Cubic HfRuRhIn from first principles

HfRuRhIn was modelled from HfRuRhIn (F-43m) by rearranging the Ru and Rh atoms into a pattern of space group P-43m.

The geometry is from r2SCAN (VASP, 450 eV cutoff) under symmetry constraints. Values from PBEsol (VASP) and the machine-learned potential MACE-MPA-0 follow a separate relaxation.

Computing times, on virtual CPUs of a shared Intel Xeon server
Method | k-points | One run
r2SCAN (VASP) | 5×5×5 | not given
r2SCAN (GPAW) | 5×5×5 | 18 min on 8 CPUs
PBEsol (VASP) | 5×5×5 | not given
r2SCAN-L (VASP) | 5×5×5 | not given
LAK (VASP) | 5×5×5 | not given
HSE06 (VASP) | 3×3×3 | not given
MACE-MPA-0 | n/a | under 1 s on 1 CPU
One run is the wall time to compute the 16-atom cell from scratch, at fixed geometry with those k-points, plus any analysis of its bands, orbitals and charges, which differs between methods.

The crystal is cubic (P-43m). Its primitive cell in fractional coordinates:
a, b, c = 6.415, 6.415, 6.415 Å; α, β, γ = 90°, 90°, 90°
Ru 0.75 0.75 0.75
Ru 0.75 0.25 0.25
Ru 0.25 0.75 0.25
Ru 0.75 0.75 0.25
Rh 0.25 0.25 0.75
Rh 0.25 0.25 0.25
Rh 0.25 0.75 0.75
Rh 0.75 0.25 0.75
In 0.5007 0.5007 0.4993
In 0.5007 0.9993 0.0007
In 0.9993 0.5007 0.0007
In 0.9993 0.9993 0.4993
Hf 0.9969 0.9969 0.0031
Hf 0.9969 0.5031 0.4969
Hf 0.5031 0.9969 0.4969
Hf 0.5031 0.5031 0.0031

Property | Method and value
Formation energy (eV/atom) | r2SCAN gives −0.765, PBEsol gives −0.668, MACE-MPA-0 gives −0.657
Volume per atom (Å³) | r2SCAN gives 16.50, PBEsol gives 16.21, MACE-MPA-0 gives 16.85
Bulk modulus (GPa) | PBEsol gives 203, MACE-MPA-0 gives 178
Shear modulus (GPa) | PBEsol gives 94, MACE-MPA-0 gives 79

It has no band gap in r2SCAN.

At 0 K, PBEsol finds no imaginary vibration at the zone centre. In r2SCAN another ordering, of space group P4/nmm, lies 2 meV/atom lower.